Relaxed structures: Ba2ZrSnO6

One point defect at a time was put into Ba2ZrSnO6: O vacancy; Zr-on-Ba antisite; Zr vacancy. The perfect cell has 40 atoms. Its lattice was held, and the atoms relaxed.

A neutral O vacancy in Ba2ZrSnO6 (Fm-3m), 40-atom cell, relaxed in PBEsol (VASP):
{"group": "P4mm", "cell": {"a": 8.301, "c": 8.301}, "sites": [["Ba", "4d", 0.2437, 0.2437, 0.7473], ["Ba", "4d", 0.2534, 0.2534, 0.241], ["O", "1a", 0, 0, 0.2484], ["O", "1a", 0, 0, 0.7499], ["O", "1b", 0.5, 0.5, 0.2498], ["O", "2c", 0, 0.5, 0.255], ["O", "2c", 0, 0.5, 0.7509], ["O", "4e", 0, 0.2485, 0.0001], ["O", "4e", 0, 0.2506, 0.5028], ["O", "4f", 0.2475, 0.5, 0.009], ["O", "4f", 0.2522, 0.5, 0.5132], ["Sn", "1a", 0, 0, 0.0002], ["Sn", "1b", 0.5, 0.5, 0.9534], ["Sn", "2c", 0, 0.5, 0.5021], ["Zr", "1a", 0, 0, 0.4945], ["Zr", "1b", 0.5, 0.5, 0.484], ["Zr", "2c", 0, 0.5, 0]]}

A neutral Zr-on-Ba antisite in Ba2ZrSnO6 (Fm-3m), 40-atom cell, spin-polarized, relaxed in PBEsol (VASP):
40
Lattice="0 0 -8.301 0 -8.301 0 -8.301 0 0" pbc="T T T"
Zr -8.266 -4.206 -8.285
Sn -0.015 -0.008 -8.288
Zr -4.231 -8.238 -8.242
O -2.026 -4.218 -8.194
O -6.177 -4.192 -8.14
O -0.05 -2.118 -8.121
O -4.379 -6.167 -7.839
O -4.246 -3.934 -6.253
O -0.089 -8.246 -6.23
Ba -2.047 -6.272 -6.224
Zr -5.892 -5.345 -6.163
O -8.015 -4.55 -6.189
Ba -6.272 -1.956 -6.22
Ba -2.097 -2.031 -6.235
O -4.105 -0.332 -6.217
O -4.413 -6.217 -4.605
O -0.098 -2.116 -4.312
Zr -8.298 -8.288 -4.175
Sn -4.203 -8.263 -4.171
O -2.066 -4.271 -4.243
O -6.236 -4.201 -4.238
O -2.12 -8.223 -4.135
Sn -0.007 -4.18 -4.128
Zr -4.112 -4.118 -4.121
O -6.254 -0.156 -4.047
O -0.007 -6.252 -3.912
O -4.121 -2.072 -3.921
O -4.16 -7.981 -2.072
Ba -6.258 -6.262 -2.077
Ba -2.015 -6.292 -2.068
O -4.145 -4.461 -2.093
O -8.254 -4.011 -2.054
Ba -6.252 -2.039 -2.065
Ba -2.054 -1.999 -2.062
O -0.068 -0.202 -2.07
O -4.109 -2.039 -0.268
O -0.026 -6.265 -0.239
Sn -4.084 -4.106 -0.054
O -6.268 -0.153 -0.108
O -2.117 -8.228 -0.002

A neutral Zr vacancy in Ba2ZrSnO6 (Fm-3m), 40-atom cell, spin-polarized, relaxed in PBEsol (VASP):
{"group": "Pm-3m", "cell": {"a": 8.301}, "sites": [["Ba", "8g", 0.261, 0.261, 0.261], ["O", "6e", 0, 0, 0.2498], ["O", "6f", 0.2404, 0.5, 0.5], ["O", "12h", 0, 0.2496, 0.5], ["Sn", "1a", 0, 0, 0], ["Sn", "3c", 0, 0.5, 0.5], ["Zr", "3d", 0, 0, 0.5]]}
